Relaxed structures: Al6P2AsSb3

Biaxial strain was applied to Al6P2AsSb3 in the (11-20) plane. Positive strain is tensile. Indices refer to the conventional cell of the ordered crystal (P3m1). The atoms and the rest of the lattice relaxed, so that the only stress is the imposed one.

Al6P2AsSb3 (P3m1), +3% biaxial strain in the (11-20) plane, other dimensions held, relaxed in r2SCAN+D3(BJ) (our DFT code):
{"group": "Cm", "cell": {"a": 7.33, "b": 4.109, "c": 20.999, "beta": 90.0}, "sites": [["Al", "2a", 0.0001, 0, 0.1515], ["Al", "2a", 0.0001, 0, 0.4905], ["Al", "2a", 0.333, 0, 0.6704], ["Al", "2a", 0.3341, 0, 0.3319], ["Al", "2a", 0.3348, 0, 0.0007], ["Al", "2a", 0.4987, 0.5, 0.8503], ["As", "2a", 0.003, 0, 0.3705], ["P", "2a", 0.0027, 0, 0.0359], ["P", "2a", 0.3307, 0, 0.885], ["Sb", "2a", 0.0032, 0, 0.7204], ["Sb", "2a", 0.3298, 0, 0.2021], ["Sb", "2a", 0.3299, 0, 0.5407]]}

Al6P2AsSb3 (P3m1), +3% biaxial strain in the (11-20) plane, other dimensions held, relaxed in HISS (our DFT code):
{"group": "Cm", "cell": {"a": 7.335, "b": 4.111, "c": 20.99, "beta": 90.0}, "sites": [["Al", "2a", 0.0002, 0, 0.1517], ["Al", "2a", 0.0002, 0, 0.4908], ["Al", "2a", 0.3328, 0, 0.6705], ["Al", "2a", 0.3339, 0, 0.3319], ["Al", "2a", 0.3348, 0, 0.0007], ["Al", "2a", 0.4987, 0.5, 0.8503], ["As", "2a", 0.0027, 0, 0.3706], ["P", "2a", 0.0025, 0, 0.036], ["P", "2a", 0.3309, 0, 0.885], ["Sb", "2a", 0.0029, 0, 0.72], ["Sb", "2a", 0.3301, 0, 0.2018], ["Sb", "2a", 0.3301, 0, 0.5406]]}

Al6P2AsSb3 (P3m1), +3% biaxial strain in the (11-20) plane, other dimensions held, relaxed in HSE06 (VASP):
{"group": "Cm", "cell": {"a": 7.361, "b": 4.126, "c": 21.05, "beta": 90.0}, "sites": [["Al", "2a", 0.0001, 0, 0.1514], ["Al", "2a", 0.0001, 0, 0.4907], ["Al", "2a", 0.3329, 0, 0.6705], ["Al", "2a", 0.334, 0, 0.3319], ["Al", "2a", 0.3349, 0, 0.0008], ["Al", "2a", 0.4986, 0.5, 0.8506], ["As", "2a", 0.0028, 0, 0.3705], ["P", "2a", 0.0026, 0, 0.0358], ["P", "2a", 0.3308, 0, 0.8851], ["Sb", "2a", 0.0031, 0, 0.7203], ["Sb", "2a", 0.3299, 0, 0.2017], ["Sb", "2a", 0.33, 0, 0.5406]]}
